Relaxed structures: Hf3Ge2

Biaxial strain was applied to Hf3Ge2 in the (001) plane. Positive strain is tensile. The atoms and the rest of the lattice relaxed, so that the only stress is the imposed one.

Hf3Ge2 (P4/mbm), relaxed in r2SCAN (our DFT code):
{"group": "P4/mbm", "cell": {"a": 7.115, "c": 3.703}, "sites": [["Ge", "4g", 0.1307, 0.3693, 0], ["Hf", "2a", 0, 0, 0], ["Hf", "4h", 0.1699, 0.6699, 0.5]]}

Hf3Ge2 (P4/mbm), relaxed in optB88-vdW (VASP):
{"group": "P4/mbm", "cell": {"a": 7.178, "c": 3.692}, "sites": [["Ge", "4g", 0.1322, 0.3678, 0], ["Hf", "2a", 0, 0, 0], ["Hf", "4h", 0.1696, 0.6696, 0.5]]}

Hf3Ge2 (P4/mbm), relaxed in SG4 (VASP):
{"group": "P4/mbm", "cell": {"a": 7.09, "c": 3.647}, "sites": [["Ge", "4g", 0.1303, 0.3697, 0], ["Hf", "2a", 0, 0, 0], ["Hf", "4h", 0.1705, 0.6705, 0.5]]}

Hf3Ge2 (P4/mbm), relaxed in HSE06 (our DFT code):
{"group": "P4/mbm", "cell": {"a": 7.12, "c": 3.718}, "sites": [["Ge", "4g", 0.1306, 0.3694, 0], ["Hf", "2a", 0, 0, 0], ["Hf", "4h", 0.1698, 0.6698, 0.5]]}

Hf3Ge2 (P4/mbm), -1.2% biaxial strain in the (001) plane, relaxed in r2SCAN (our DFT code):
{"group": "P4/mbm", "cell": {"a": 7.03, "c": 3.739}, "sites": [["Ge", "4g", 0.1302, 0.3698, 0], ["Hf", "2a", 0, 0, 0], ["Hf", "4h", 0.1706, 0.6706, 0.5]]}

Hf3Ge2 (P4/mbm), -1.2% biaxial strain in the (001) plane, relaxed in PBEsol (our DFT code):
{"group": "P4/mbm", "cell": {"a": 7.005, "c": 3.692}, "sites": [["Ge", "4g", 0.1298, 0.3702, 0], ["Hf", "2a", 0, 0, 0], ["Hf", "4h", 0.1711, 0.6711, 0.5]]}

Hf3Ge2 (P4/mbm), -1.2% biaxial strain in the (001) plane, relaxed in SG4 (VASP):
{"group": "P4/mbm", "cell": {"a": 7.005, "c": 3.696}, "sites": [["Ge", "4g", 0.1297, 0.3703, 0], ["Hf", "2a", 0, 0, 0], ["Hf", "4h", 0.1711, 0.6711, 0.5]]}

Hf3Ge2 (P4/mbm), -1.2% biaxial strain in the (001) plane, relaxed in HSE06 (our DFT code):
{"group": "P4/mbm", "cell": {"a": 7.036, "c": 3.748}, "sites": [["Ge", "4g", 0.1302, 0.3698, 0], ["Hf", "2a", 0, 0, 0], ["Hf", "4h", 0.1705, 0.6705, 0.5]]}

Hf3Ge2 (P4/mbm), -2.4% biaxial strain in the (001) plane, relaxed in r2SCAN (our DFT code):
{"group": "P4/mbm", "cell": {"a": 6.944, "c": 3.775}, "sites": [["Ge", "4g", 0.1298, 0.3702, 0], ["Hf", "2a", 0, 0, 0], ["Hf", "4h", 0.1713, 0.6713, 0.5]]}

Hf3Ge2 (P4/mbm), -2.4% biaxial strain in the (001) plane, relaxed in PBEsol (our DFT code):
{"group": "P4/mbm", "cell": {"a": 6.92, "c": 3.733}, "sites": [["Ge", "4g", 0.1295, 0.3705, 0], ["Hf", "2a", 0, 0, 0], ["Hf", "4h", 0.1718, 0.6718, 0.5]]}

Hf3Ge2 (P4/mbm), -2.4% biaxial strain in the (001) plane, relaxed in SG4 (VASP):
{"group": "P4/mbm", "cell": {"a": 6.92, "c": 3.735}, "sites": [["Ge", "4g", 0.1294, 0.3706, 0], ["Hf", "2a", 0, 0, 0], ["Hf", "4h", 0.1717, 0.6717, 0.5]]}

Hf3Ge2 (P4/mbm), -2.4% biaxial strain in the (001) plane, relaxed in HSE06 (our DFT code):
{"group": "P4/mbm", "cell": {"a": 6.95, "c": 3.782}, "sites": [["Ge", "4g", 0.1299, 0.3701, 0], ["Hf", "2a", 0, 0, 0], ["Hf", "4h", 0.1712, 0.6712, 0.5]]}

Hf3Ge2 (P4/mbm), -3.6% biaxial strain in the (001) plane, relaxed in r2SCAN (our DFT code):
{"group": "P4/mbm", "cell": {"a": 6.859, "c": 3.813}, "sites": [["Ge", "4g", 0.1295, 0.3705, 0], ["Hf", "2a", 0, 0, 0], ["Hf", "4h", 0.172, 0.672, 0.5]]}

Hf3Ge2 (P4/mbm), -3.6% biaxial strain in the (001) plane, relaxed in PBEsol (our DFT code):
{"group": "P4/mbm", "cell": {"a": 6.835, "c": 3.772}, "sites": [["Ge", "4g", 0.1293, 0.3707, 0], ["Hf", "2a", 0, 0, 0], ["Hf", "4h", 0.1724, 0.6724, 0.5]]}

Hf3Ge2 (P4/mbm), -3.6% biaxial strain in the (001) plane, relaxed in optB88-vdW (VASP):
{"group": "P4/mbm", "cell": {"a": 6.92, "c": 3.822}, "sites": [["Ge", "4g", 0.1307, 0.3693, 0], ["Hf", "2a", 0, 0, 0], ["Hf", "4h", 0.172, 0.672, 0.5]]}

Hf3Ge2 (P4/mbm), -3.6% biaxial strain in the (001) plane, relaxed in SG4 (VASP):
{"group": "P4/mbm", "cell": {"a": 6.835, "c": 3.773}, "sites": [["Ge", "4g", 0.1292, 0.3708, 0], ["Hf", "2a", 0, 0, 0], ["Hf", "4h", 0.1723, 0.6723, 0.5]]}

Hf3Ge2 (P4/mbm), -3.6% biaxial strain in the (001) plane, relaxed in HSE06 (our DFT code):
{"group": "P4/mbm", "cell": {"a": 6.865, "c": 3.82}, "sites": [["Ge", "4g", 0.1296, 0.3704, 0], ["Hf", "2a", 0, 0, 0], ["Hf", "4h", 0.1718, 0.6718, 0.5]]}

Hf3Ge2 (P4/mbm), -3.6% biaxial strain in the (001) plane, other dimensions held, relaxed in r2SCAN (our DFT code):
{"group": "P4/mbm", "cell": {"a": 6.859, "c": 3.704}, "sites": [["Ge", "4g", 0.1291, 0.3709, 0], ["Hf", "2a", 0, 0, 0], ["Hf", "4h", 0.1718, 0.6718, 0.5]]}

Hf3Ge2 (P4/mbm), -3.6% biaxial strain in the (001) plane, other dimensions held, relaxed in PBEsol (our DFT code):
{"group": "P4/mbm", "cell": {"a": 6.835, "c": 3.645}, "sites": [["Ge", "4g", 0.1287, 0.3713, 0], ["Hf", "2a", 0, 0, 0], ["Hf", "4h", 0.1723, 0.6723, 0.5]]}

Hf3Ge2 (P4/mbm), -3.6% biaxial strain in the (001) plane, other dimensions held, relaxed in SG4 (VASP):
{"group": "P4/mbm", "cell": {"a": 6.835, "c": 3.647}, "sites": [["Ge", "4g", 0.1287, 0.3713, 0], ["Hf", "2a", 0, 0, 0], ["Hf", "4h", 0.1721, 0.6721, 0.5]]}

Hf3Ge2 (P4/mbm), -3.6% biaxial strain in the (001) plane, other dimensions held, relaxed in HSE06 (our DFT code):
{"group": "P4/mbm", "cell": {"a": 6.865, "c": 3.717}, "sites": [["Ge", "4g", 0.1293, 0.3707, 0], ["Hf", "2a", 0, 0, 0], ["Hf", "4h", 0.1715, 0.6715, 0.5]]}
